Relaxed structures: SnGe14Si

One point defect at a time was put into SnGe14Si: Ge vacancy (site 3 of 14); Si-on-Sn antisite. The perfect cell has 64 atoms. Its lattice was held, and the atoms relaxed.

A neutral Ge vacancy (site 3 of 14) in SnGe14Si (P3m1), 64-atom cell, relaxed in r2SCAN:
{"group": "P3m1", "cell": {"a": 8.072, "c": 26.509}, "sites": [["Ge", "1a", 0, 0, 0.0429], ["Ge", "1a", 0, 0, 0.1984], ["Ge", "1a", 0, 0, 0.2902], ["Ge", "1a", 0, 0, 0.5359], ["Ge", "1a", 0, 0, 0.7051], ["Ge", "1a", 0, 0, 0.7978], ["Ge", "1a", 0, 0, 0.9494], ["Ge", "1b", "1/3", "2/3", 0.4317], ["Ge", "1b", "1/3", "2/3", 0.8285], ["Ge", "1c", "2/3", "1/3", 0.0739], ["Ge", "1c", "2/3", "1/3", 0.1679], ["Ge", "1c", "2/3", "1/3", 0.5803], ["Ge", "1c", "2/3", "1/3", 0.6738], ["Ge", "3d", 0, 0.5, 0.0428], ["Ge", "3d", 0.0009, 0.5005, 0.7033], ["Ge", "3d", 0.001, 0.5005, 0.7966], ["Ge", "3d", 0.0017, 0.5008, 0.5503], ["Ge", "3d", 0.163, 0.326, 0.5777], ["Ge", "3d", 0.1648, 0.3295, 0.6724], ["Ge", "3d", 0.1668, 0.3337, 0.074], ["Ge", "3d", 0.1672, 0.3344, 0.1682], ["Ge", "3d", 0.3011, 0.1505, 0.436], ["Ge", "3d", 0.3341, 0.1671, 0.8282], ["Ge", "3d", 0.5, 0, 0.9495], ["Ge", "3d", 0.5004, 0.0008, 0.1999], ["Ge", "3d", 0.5014, 0.0027, 0.2925], ["Ge", "3d", 0.5027, 0.0054, 0.4581], ["Si", "1b", "1/3", "2/3", 0.9205], ["Si", "3d", 0.3337, 0.1668, 0.9203], ["Sn", "1b", "1/3", "2/3", 0.3315], ["Sn", "3d", 0.3293, 0.1647, 0.3346]]}

A neutral Ge vacancy (site 3 of 14) in SnGe14Si (P3m1), 64-atom cell, relaxed in PBEsol:
{"group": "P3m1", "cell": {"a": 8.071, "c": 26.459}, "sites": [["Ge", "1a", 0, 0, 0.0432], ["Ge", "1a", 0, 0, 0.1985], ["Ge", "1a", 0, 0, 0.2906], ["Ge", "1a", 0, 0, 0.529], ["Ge", "1a", 0, 0, 0.7048], ["Ge", "1a", 0, 0, 0.7978], ["Ge", "1a", 0, 0, 0.9492], ["Ge", "1b", "1/3", "2/3", 0.4328], ["Ge", "1b", "1/3", "2/3", 0.8282], ["Ge", "1c", "2/3", "1/3", 0.0739], ["Ge", "1c", "2/3", "1/3", 0.1683], ["Ge", "1c", "2/3", "1/3", 0.5795], ["Ge", "1c", "2/3", "1/3", 0.6732], ["Ge", "3d", 0.0001, 0.5, 0.043], ["Ge", "3d", 0.0013, 0.5006, 0.7962], ["Ge", "3d", 0.0014, 0.5007, 0.7024], ["Ge", "3d", 0.0022, 0.5011, 0.5496], ["Ge", "3d", 0.1612, 0.3224, 0.5762], ["Ge", "3d", 0.1643, 0.3286, 0.6712], ["Ge", "3d", 0.1669, 0.3339, 0.0743], ["Ge", "3d", 0.1676, 0.3351, 0.1688], ["Ge", "3d", 0.2897, 0.1449, 0.4385], ["Ge", "3d", 0.3345, 0.1672, 0.8278], ["Ge", "3d", 0.5, 0, 0.9493], ["Ge", "3d", 0.5008, 0.0016, 0.2008], ["Ge", "3d", 0.502, 0.0041, 0.2939], ["Ge", "3d", 0.5043, 0.0085, 0.4571], ["Si", "1b", "1/3", "2/3", 0.9205], ["Si", "3d", 0.3337, 0.1669, 0.9203], ["Sn", "1b", "1/3", "2/3", 0.3326], ["Sn", "3d", 0.3272, 0.1636, 0.3367]]}

A neutral Si-on-Sn antisite in SnGe14Si (P3m1), 64-atom cell, relaxed in r2SCAN:
{"group": "P3m1", "cell": {"a": 8.072, "c": 26.509}, "sites": [["Ge", "1a", 0, 0, 0.4207], ["Ge", "1a", 0, 0, 0.8297], ["Ge", "1b", "1/3", "2/3", 0.076], ["Ge", "1b", "1/3", "2/3", 0.1706], ["Ge", "1b", "1/3", "2/3", 0.5794], ["Ge", "1b", "1/3", "2/3", 0.6738], ["Ge", "1c", "2/3", "1/3", 0.0433], ["Ge", "1c", "2/3", "1/3", 0.1974], ["Ge", "1c", "2/3", "1/3", 0.2889], ["Ge", "1c", "2/3", "1/3", 0.4588], ["Ge", "1c", "2/3", "1/3", 0.5512], ["Ge", "1c", "2/3", "1/3", 0.7058], ["Ge", "1c", "2/3", "1/3", 0.7986], ["Ge", "1c", "2/3", "1/3", 0.9503], ["Ge", "3d", 0.1577, 0.3154, 0.2926], ["Ge", "3d", 0.1647, 0.3295, 0.4565], ["Ge", "3d", 0.1649, 0.3299, 0.1999], ["Ge", "3d", 0.1653, 0.3306, 0.5496], ["Ge", "3d", 0.1669, 0.3337, 0.7985], ["Ge", "3d", 0.167, 0.334, 0.9505], ["Ge", "3d", 0.167, 0.334, 0.7057], ["Ge", "3d", 0.1672, 0.3344, 0.0436], ["Ge", "3d", 0.3325, 0.1663, 0.1675], ["Ge", "3d", 0.3329, 0.1664, 0.074], ["Ge", "3d", 0.333, 0.1665, 0.6751], ["Ge", "3d", 0.333, 0.1665, 0.5815], ["Ge", "3d", 0.5, 0, 0.8297], ["Ge", "3d", 0.5003, 0.0007, 0.428], ["Si", "1a", 0, 0, 0.3266], ["Si", "1a", 0, 0, 0.9217], ["Si", "3d", 0.5, 0, 0.9214], ["Sn", "3d", 0.5005, 0.001, 0.3282]]}

A neutral Si-on-Sn antisite in SnGe14Si (P3m1), 64-atom cell, relaxed in PBEsol:
{"group": "P3m1", "cell": {"a": 8.071, "c": 26.459}, "sites": [["Ge", "1a", 0, 0, 0.421], ["Ge", "1a", 0, 0, 0.8296], ["Ge", "1b", "1/3", "2/3", 0.0758], ["Ge", "1b", "1/3", "2/3", 0.1705], ["Ge", "1b", "1/3", "2/3", 0.5795], ["Ge", "1b", "1/3", "2/3", 0.674], ["Ge", "1c", "2/3", "1/3", 0.0431], ["Ge", "1c", "2/3", "1/3", 0.197], ["Ge", "1c", "2/3", "1/3", 0.2888], ["Ge", "1c", "2/3", "1/3", 0.4591], ["Ge", "1c", "2/3", "1/3", 0.5516], ["Ge", "1c", "2/3", "1/3", 0.7058], ["Ge", "1c", "2/3", "1/3", 0.7987], ["Ge", "1c", "2/3", "1/3", 0.9499], ["Ge", "3d", 0.1575, 0.3149, 0.2924], ["Ge", "3d", 0.1645, 0.329, 0.4568], ["Ge", "3d", 0.1649, 0.3298, 0.1996], ["Ge", "3d", 0.1653, 0.3306, 0.55], ["Ge", "3d", 0.1668, 0.3336, 0.7986], ["Ge", "3d", 0.167, 0.3341, 0.9501], ["Ge", "3d", 0.1671, 0.3341, 0.7057], ["Ge", "3d", 0.1674, 0.3347, 0.0433], ["Ge", "3d", 0.3324, 0.1662, 0.1671], ["Ge", "3d", 0.3328, 0.1664, 0.0735], ["Ge", "3d", 0.3329, 0.1665, 0.5817], ["Ge", "3d", 0.333, 0.1665, 0.6754], ["Ge", "3d", 0.5, 0, 0.8295], ["Ge", "3d", 0.5002, 0.0005, 0.4286], ["Si", "1a", 0, 0, 0.3272], ["Si", "1a", 0, 0, 0.9217], ["Si", "3d", 0.5, 0.0001, 0.9213], ["Sn", "3d", 0.5002, 0.0004, 0.3288]]}
